Ti5VPd3 (Fmm2)

This crystal was built from Ti2Pd (I4/mmm) by replacing 16.7% of the Ti by V in an ordered pattern.

We optimised the atoms and lattice with plane-wave r2SCAN in our DFT code, keeping the symmetry. We then ran the hybrid HSE06 (our DFT code) on the result. For comparison we relaxed it with PBEsol (our DFT code) and the machine-learned potential MACE-MPA-0.

Computing times, on virtual CPUs of a shared Intel Xeon server
Method | k-points | One run
r2SCAN (our DFT code) | 8×8×8 | 3.1 min on 2 CPUs
r2SCAN (VASP) | 8×8×8 | not given
PBEsol (our DFT code) | 8×8×8 | 95 s on 2 CPUs
HSE06 (our DFT code) | 8×8×8 | 3.5 min on 12 CPUs
HSEsol (our DFT code) | 8×8×8 | 3 min on 12 CPUs
MACE-MPA-0 | n/a | under 1 s on 1 CPU
One run is the wall time to compute the 9-atom cell from scratch, at fixed geometry with those k-points, plus any analysis of its bands, orbitals and charges, which differs between methods.

HSE06 tends to make a metal's bands too wide and its moments too large, so a GGA is often nearer to measurement. The density of states is a broadened average over interpolated bands, and can be 20% or more from the value at the Fermi level itself.

Method | Formation energy (eV/atom) | Volume per atom (Å³) | Bulk modulus (GPa) | Density of states within 0.4 eV of E_F (states/eV per atom)
r2SCAN | −0.388 | 15.59 | n/a | 0.86
HSE06 | n/a | n/a | n/a | 0.57
PBEsol | −0.387 | 15.23 | n/a | 0.94
MACE-MPA-0 | −0.373 | 15.71 | 148 | n/a

It has no band gap in r2SCAN, and the states at the Fermi level are mainly Ti d and V d. It has none in HSE06 or HSEsol either.

At 0 K, MACE-MPA-0 finds no imaginary vibration in a supercell of 72 atoms. Its r2SCAN energy of mixing from Ti2Pd and V2Pd in the I4/mmm structure is +7 meV/atom.

The crystal is orthorhombic (Fmm2). Its primitive cell in extended XYZ format, in Å:
9
Lattice="-3.0761 -3.0761 0 1.538 1.538 4.9398 -3.0801 6.1562 0" pbc="T T T"
V 0 0 3.232
Ti -3.083 3.083 3.346
Ti 0.003 3.073 3.346
Ti -1.545 4.621 1.643
Ti -1.536 1.536 1.643
Ti -1.538 -1.538 1.639
Pd -1.538 -1.538 4.923
Pd -1.568 4.644 4.934
Pd -1.512 1.512 4.934